Ta2Nb2BC (P-3m1)

The starting structure is that of Nb2C (P-3m1), with 1/2 of the Nb replaced by Ta and 1/2 of the C replaced by B in one ordered arrangement.

How was it computed?
Quantum ESPRESSO relaxed the cell in LDA, with GBRV 1.5 ultrasoft LDA pseudopotentials, cutoffs of 50 Ry for the orbitals and 400 Ry for the density, and Gaussian smearing of 0.1 eV. A copy was also relaxed with the machine-learned potential PET-OMAD-S.

Computing times, on virtual CPUs of a shared server
Method | k-points | One run
LDA (Quantum ESPRESSO) | 14×14×4 | 64 s on 6 CPUs
PET-OMAD-S | n/a | under 1 s on 1 CPU
One run is the wall time to compute the 6-atom cell from scratch, at fixed geometry with those k-points, plus any analysis of its bands, orbitals and charges, which differs between methods.

The density of states is a broadened average over interpolated bands, and can be 20% or more from the value at the Fermi level itself. The formation energy's elemental references include diamond-cubic C.

Where are the atoms?
The crystal is trigonal (P-3m1). Its primitive cell in POSCAR format:
Ta2Nb2BC
1.0
3.1006 0 0
-1.5503 2.6852 0
0 0 9.8923
B C Nb Ta
1 1 2 2
Direct
0 0 0
0 0 0.5
0.3333 0.6667 0.1325
0.6667 0.3333 0.8675
0.6667 0.3333 0.3753
0.3333 0.6667 0.6247

What does the calculation predict?
Formation energy (eV/atom): LDA gives −0.439, PET-OMAD-S gives −0.472
Volume per atom (Å³): LDA gives 13.73, PET-OMAD-S gives 14.07
Bulk modulus (GPa): PET-OMAD-S gives 197
Density of states at E_F (states/eV per atom): LDA gives 0.64

It has no band gap in LDA, and the states at the Fermi level are mainly Nb d and Ta d.

What is known of its stability?
At 0 K, PET-OMAD-S finds no imaginary vibration in a supercell of 24 atoms.